Computed properties of K3GaP2O8 (C2/m)

K3GaP2O8 was built from Na3InP2O8 (C2/m) by replacing In by Ga, then replacing Na by K.

How was it computed?
Structure relaxed by r2SCAN in our DFT code. Also run on that structure: the hybrid HSE06 (VASP). Relaxed separately: PBEsol (our DFT code) and the machine-learned potential MACE-MPA-0.

Computing times, on virtual CPUs of a shared AMD EPYC server
Method | k-points | One run
r2SCAN (our DFT code) | 6×6×4 | 66 s on 1 CPU
PBEsol (our DFT code) | 6×6×4 | 46 s on 1 CPU
r2SCAN+D4 (VASP) | 6×6×4 | not given
MGGAC (VASP) | 6×6×4 | not given
r2SCANh (our DFT code) | 4×4×2 | 82 s on 1 CPU
HSE06 (VASP) | 4×4×2 | not given
HSE06+BSE (VASP) | 5×5×3 | not given
MACE-MPA-0 | n/a | under 1 s on 1 CPU
One run is the wall time to compute the 14-atom cell from scratch, at fixed geometry with those k-points, plus any analysis of its bands, orbitals and charges, which differs between methods. The time of a method with +BSE in its name includes its semilocal bands and screening, but not the run whose gap it borrows.

The formation energy's elemental references include orthorhombic P.

Where are the atoms?
The crystal is monoclinic, C2/m (No. 12), with a = 8.975 Å, b = 5.269 Å, c = 7.758 Å, β = 90.6°. Its sites are O 4i (0.213, 0, 0.578), 4i (0.701, 0, 0.112), 8j (0.054, 0.260, 0.328); K 2a (0, 0, 0), 4i (0.307, 0, 0.229); P 4i (0.652, 0, 0.299); Ga 2c (0, 0, 1/2). Ga has 6 O at 1.98 to 2.00 Å.

What is known of its stability?
At 0 K, r2SCAN finds no imaginary vibration at the zone centre.

What does the calculation predict?
Property | r2SCAN | HSE06 | PBEsol | MACE-MPA-0
Band gap (eV) | 5.15 | 6.31 | 4.26 | n/a
Formation energy (eV/atom) | −2.396 | n/a | −2.254 | −2.329
Volume per atom (Å³) | 13.10 | n/a | 13.09 | 13.75
Mean static permittivity | 8.5 | n/a | 9.5 | n/a
Bulk modulus (GPa) | n/a | n/a | 74 | 66
Harmonic-mean electron mass (m_e) | 0.523 | n/a | 0.532 | n/a
Mean electronic permittivity | 2.66 | n/a | 2.84 | n/a
Shear modulus (GPa) | n/a | n/a | 39 | 36

In r2SCAN the gap is indirect; the valence edge is mainly O p. Excitons were added by the Bethe-Salpeter equation (HSE06+BSE, in VASP), on r2SCAN bands moved rigidly to the gap of HSE06. In tests, such excitons' binding energies lay 10 to 90% above those of published calculations. The ions are held still. In a polar crystal their screening weakens the real binding, at times severalfold if it is well under 1 eV. The equation's k-mesh and limited bands can put its refractive index 5% off, or 10% near the absorption edge. HSE06's gap is often 1 to 3 eV too narrow in a wide-gap crystal, and about 1 eV in a thin film, which puts the excitons too low by as much, and an index up to 15% too high. In HSE06+BSE, the lowest direct exciton's binding energy is 1.22 eV and the mean refractive index at 589 nm is 1.69. The binding energy counts from the smallest direct gap, and that exciton is dark or weak.